Relaxed structures: TiNbAlC

The amount of Zr in TiNbAlC was varied, by putting it in place of one Nb atom in cells of 32 and 16 atoms. In each cell the atoms and the lattice relaxed.

Zr substituting for Nb in TiNbAlC (P-3m1), 12.5% Zr, relaxed in r2SCAN (VASP):
{"group": "P3m1", "cell": {"a": 6.183, "c": 13.896}, "sites": [["Al", "1a", 0, 0, 0.2455], ["Al", "1c", "2/3", "1/3", 0.7528], ["Al", "3d", 0.0012, 0.5006, 0.2453], ["Al", "3d", 0.1727, 0.3453, 0.7567], ["C", "1b", "1/3", "2/3", 0.0012], ["C", "1b", "1/3", "2/3", 0.499], ["C", "3d", 0.3329, 0.1665, 0.0003], ["C", "3d", 0.3371, 0.1685, 0.4979], ["Nb", "1c", "2/3", "1/3", 0.4074], ["Nb", "3d", 0.1665, 0.3329, 0.4087], ["Nb", "3d", 0.5005, 0.001, 0.5889], ["Ti", "1a", 0, 0, 0.917], ["Ti", "1c", "2/3", "1/3", 0.083], ["Ti", "3d", 0.0001, 0.5001, 0.919], ["Ti", "3d", 0.1664, 0.3329, 0.0829], ["Zr", "1a", 0, 0, 0.5951]]}

Zr substituting for Nb in TiNbAlC (P-3m1), 12.5% Zr, relaxed in PBE (VASP):
{"group": "P3m1", "cell": {"a": 6.204, "c": 13.912}, "sites": [["Al", "1a", 0, 0, 0.2454], ["Al", "1c", "2/3", "1/3", 0.753], ["Al", "3d", 0.0011, 0.5005, 0.2452], ["Al", "3d", 0.1723, 0.3446, 0.7568], ["C", "1b", "1/3", "2/3", 0.0012], ["C", "1b", "1/3", "2/3", 0.499], ["C", "3d", 0.3329, 0.1665, 0.0003], ["C", "3d", 0.3369, 0.1684, 0.4979], ["Nb", "1c", "2/3", "1/3", 0.408], ["Nb", "3d", 0.1665, 0.333, 0.4092], ["Nb", "3d", 0.5005, 0.0011, 0.5883], ["Ti", "1a", 0, 0, 0.9175], ["Ti", "1c", "2/3", "1/3", 0.0826], ["Ti", "3d", 0.0001, 0.5, 0.9193], ["Ti", "3d", 0.1665, 0.3329, 0.0825], ["Zr", "1a", 0, 0, 0.5946]]}

Zr substituting for Nb in TiNbAlC (P-3m1), 25% Zr, relaxed in r2SCAN (VASP):
16
Lattice="1.5512 -2.6867 0 1.5512 2.6867 0 0 0 27.9162" pbc="T T T"
Ti 1.551 -0.896 1.086
Al 1.551 0.896 3.343
Nb 1.551 -0.896 5.613
C 0 0 6.831
Zr 1.551 0.896 8.206
Al 1.551 -0.896 10.652
Ti 1.551 0.896 12.923
C 0 0 14.055
Ti 1.551 -0.896 15.204
Al 1.551 0.896 17.454
Nb 1.551 -0.896 19.71
C 0 0 20.959
Nb 1.551 0.896 22.209
Al 1.551 -0.896 24.462
Ti 1.551 0.896 26.72
C 0 0 27.86

Zr substituting for Nb in TiNbAlC (P-3m1), 25% Zr, relaxed in PBE (VASP):
16
Lattice="1.5559 -2.6949 0 1.5559 2.6949 0 0 0 27.9491" pbc="T T T"
Ti 1.556 -0.898 1.082
Al 1.556 0.898 3.344
Nb 1.556 -0.898 5.625
C 0 0 6.841
Zr 1.556 0.898 8.211
Al 1.556 -0.898 10.665
Ti 1.556 0.898 12.944
C 0 0 14.074
Ti 1.556 -0.898 15.217
Al 1.556 0.898 17.475
Nb 1.556 -0.898 19.741
C 0 0 20.984
Nb 1.556 0.898 22.228
Al 1.556 -0.898 24.491
Ti 1.556 0.898 26.755
C 0 0 27.891

Zr substituting for Nb in TiNbAlC (P-3m1), 25% Zr, relaxed in PBEsol (Quantum ESPRESSO):
16
Lattice="1.5415 -2.6699 0 1.5415 2.6699 0 0 0 27.7383" pbc="T T T"
Ti 1.541 -0.89 1.072
Al 1.541 0.89 3.314
Nb 1.541 -0.89 5.58
C 0 0 6.791
Zr 1.541 0.89 8.149
Al 1.541 -0.89 10.587
Ti 1.541 0.89 12.848
C 0 0 13.968
Ti 1.541 -0.89 15.101
Al 1.541 0.89 17.339
Nb 1.541 -0.89 19.592
C 0 0 20.826
Nb 1.541 0.89 22.061
Al 1.541 -0.89 24.311
Ti 1.541 0.89 26.555
C 0 0 27.681
